Cd2Sc2AlGaO8 (Pm)

This crystal was modelled from MgScGaO4 (R3m; itself made from InGaZnO4 by substitution) by replacing 50% of the Ga by Al in an ordered pattern, then replacing Mg by Cd.

VASP relaxed the cell in PBEsol, with PBE PAW potentials (O, Al, Sc_sv, Ga_d, Cd), a 520 eV cutoff, Gaussian smearing of 0.02 eV. That geometry also served for the hybrid HSE06 (VASP). A copy was also relaxed with the machine-learned potential MACE-MPA-0.

Computing times, on virtual CPUs of a shared server
Method | k-points | One run
PBEsol (VASP) | 8×5×3 | 4.4 min on 2 CPUs
r2SCAN (VASP) | 8×5×3 | 7.3 min on 6 CPUs
HSE06 (VASP) | 5×3×2 | 9.7 min on 16 CPUs
MACE-MPA-0 | n/a | under 1 s on 1 CPU
One run is the wall time to compute the 14-atom cell from scratch, at fixed geometry with those k-points, plus any analysis of its bands, orbitals and charges, which differs between methods.

The crystal is monoclinic (Pm). Its primitive cell in extended XYZ format, in Å:
14
Lattice="-1.6567 2.8695 0 4.9712 2.8701 0.002 -1.6594 -0.958 -8.8632" pbc="T T T"
O 3.32 1.917 -0.756
O -0.002 1.912 -0.753
O 0.007 0.004 -7.675
O 1.647 2.864 -7.692
O 3.358 1.939 -5.889
O -0.051 1.883 -5.883
O 0.01 0.006 -3.944
O 1.645 2.863 -3.855
Cd 3.341 1.929 -2.886
Cd -0.029 1.896 -2.887
Sc 3.317 1.915 -8.557
Sc -0.005 1.91 -8.572
Al 0.002 0.001 -5.791
Ga 1.65 2.866 -5.749

At 0 K, MACE-MPA-0 finds no imaginary vibration in a supercell of 28 atoms.

Property | Method and value
Band gap (eV) | PBEsol gives 1.99, HSE06 gives 3.57
Formation energy (eV/atom) | PBEsol gives −2.464, MACE-MPA-0 gives −2.531
Volume per atom (Å³) | PBEsol gives 12.04, MACE-MPA-0 gives 12.44
Bulk modulus (GPa) | MACE-MPA-0 gives 144
Harmonic-mean electron mass (m_e) | PBEsol gives 0.374

In PBEsol the gap is nearly direct; the valence edge is mainly O p.